Relaxed structures: CuAlSTe

In CuAlSTe, a fraction x of the Te atoms was replaced by Se. Every composition used one cell of 8 atoms with 2 of these sites, and the atoms and the lattice relaxed.

CuAlSTe (Cc), relaxed in LDA (SIESTA):
{"group": "Cc", "cell": {"a": 7.911, "b": 7.906, "c": 6.787, "beta": 124.7}, "sites": [["Al", "4a", 0.454, 0.1061, 0.0009], ["Cu", "4a", 0.0029, 0.1544, 0.0007], ["S", "4a", 0.3476, 0.124, 0.251], ["Te", "4a", 0.3538, 0.3815, 0.75]]}

Cu2Al2S2TeSe (P1), relaxed in r2SCAN (our DFT code):
8
Lattice="-5.5528 -0.0027 0.0202 -0.0016 5.5591 -0.0101 2.7269 -2.6978 -5.4956" pbc="T T T"
Cu -2.046 -1.793 -5.415
Al 0.361 0.856 -5.439
Se 1.886 -0.48 -4.121
S -0.897 2.237 -4.117
Al -2.32 1.018 -2.786
Cu 0.582 3.426 -2.81
Te -0.804 -0.526 -1.365
S -3.601 2.254 -1.36

Cu2Al2S2TeSe (P1), relaxed in LDA (SIESTA):
8
Lattice="-5.4981 -0.0013 0.0194 -0.0029 5.4925 -0.0018 2.7 -2.6743 -5.4755" pbc="T T T"
Cu -2.003 -1.774 -5.387
Al 0.347 0.843 -5.419
Se 1.864 -0.505 -4.104
S -0.889 2.237 -4.096
Al -2.299 1.008 -2.769
Cu 0.575 3.353 -2.797
Te -0.775 -0.519 -1.362
S -3.596 2.226 -1.351

CuAlSSe (Cc), relaxed in LDA (SIESTA):
{"group": "Cc", "cell": {"a": 7.626, "b": 7.625, "c": 6.549, "beta": 125.1}, "sites": [["Al", "4a", 0.4668, 0.1181, 0.0005], ["Cu", "4a", 0.4911, 0.3574, 0.5011], ["S", "4a", 0.3499, 0.1226, 0.2503], ["Se", "4a", 0.3504, 0.3776, 0.7507]]}
